Relaxed structures: SrPbRhO4

In SrPbRhO4, every Pb atom was replaced by Sn or Ba. Each began in the structure of SrPbRhO4, and the atoms and the lattice relaxed within its symmetry.

SrBaRhO4 (I4mm), held on the lattice of SrPbRhO4, spin-polarized, relaxed in PBEsol (VASP):
{"group": "I4mm", "cell": {"a": 3.894, "c": 12.513}, "sites": [["Ba", "2a", 0, 0, 0.3522], ["O", "2a", 0, 0, 0.1567], ["O", "2a", 0, 0, 0.8359], ["O", "4b", 0, 0.5, 0.0077], ["Rh", "2a", 0, 0, 0.9979], ["Sr", "2a", 0, 0, 0.6419]]}
